CaCd2ZnO4 (Pm)

CaCd2ZnO4 was modelled from MgCd2ZnO4 (Pm; itself made from ZnO by substitution) by replacing Mg by Ca.

Structure relaxed by PBE in the program Quantum ESPRESSO. Also run on that structure: the hybrid HSE06@PBE (GPAW) and PBE+D4 (VASP). Relaxed separately: the machine-learned potential SevenNet-0.

Computing times, on virtual CPUs of a shared server
Method | k-points | One run
PBE (Quantum ESPRESSO) | 7×11×6 | 2.9 min on 8 CPUs
PBE+D4 (VASP) | 7×11×6 | not given
HSE06@PBE (GPAW) | 4×6×4 | not given
SevenNet-0 | n/a | under 1 s on 1 CPU
One run is the wall time to compute the 8-atom cell from scratch, at fixed geometry with those k-points, plus any analysis of its bands, orbitals and charges, which differs between methods.

The crystal is monoclinic (Pm). Its primitive cell in extended XYZ format, in Å:
8
Lattice="5.6699 0 -0.0227 0 3.6059 0 -0.026 0 6.2335" pbc="T T T"
O 0.607 1.803 5.365
O 3.447 0 4.117
O 0.541 0 1.95
O 3.666 1.803 1.031
Ca 2.842 0 1.989
Zn 5.642 1.803 1.021
Cd 2.857 1.803 5.222
Cd 0.018 0 4.161

Ca has 4 O at 2.20 to 2.30 Å; Zn has 4 O at 1.98 to 2.10 Å; Cd has 4 O at 2.19 to 2.27 Å.

At 0 K, SevenNet-0 finds no imaginary vibration in a supercell of 64 atoms.

Property | Method and value
Band gap (eV) | PBE gives 0.71, HSE06@PBE gives 2.01, PBE+D4 gives 0.73
Formation energy (eV/atom) | PBE gives −1.541, SevenNet-0 gives −1.584
Volume per atom (Å³) | PBE gives 15.93, SevenNet-0 gives 16.02
Bulk modulus (GPa) | SevenNet-0 gives 88
Harmonic-mean electron mass (m_e) | PBE+D4 gives 0.176
Harmonic-mean hole mass (m_e) | PBE+D4 gives 0.52

In PBE the gap is direct; the valence edge is mainly O p.